Relaxed structures: Pb2GeSn

In Pb2GeSn at 4 GPa, every Pb atom was replaced by Ti, Mo or Ta. Each began in the structure of Pb2GeSn, and the atoms and the lattice relaxed at 4 GPa within its symmetry.

Pb2GeSn (P3m1), at 4 GPa, relaxed in PBE:
{"group": "P3m1", "cell": {"a": 4.511, "c": 7.554}, "sites": [["Ge", "1b", "1/3", "2/3", 0.4336], ["Pb", "1c", "2/3", "1/3", 0.5455], ["Pb", "1c", "2/3", "1/3", 0.9353], ["Sn", "1b", "1/3", "2/3", 0.0855]]}

Mo2GeSn (P-6m2), at 4 GPa, relaxed in PBE:
{"group": "P-6m2", "cell": {"a": 3.222, "c": 7.661}, "sites": [["Ge", "1b", 0, 0, 0.5], ["Mo", "2h", "1/3", "2/3", 0.2707], ["Sn", "1a", 0, 0, 0]]}
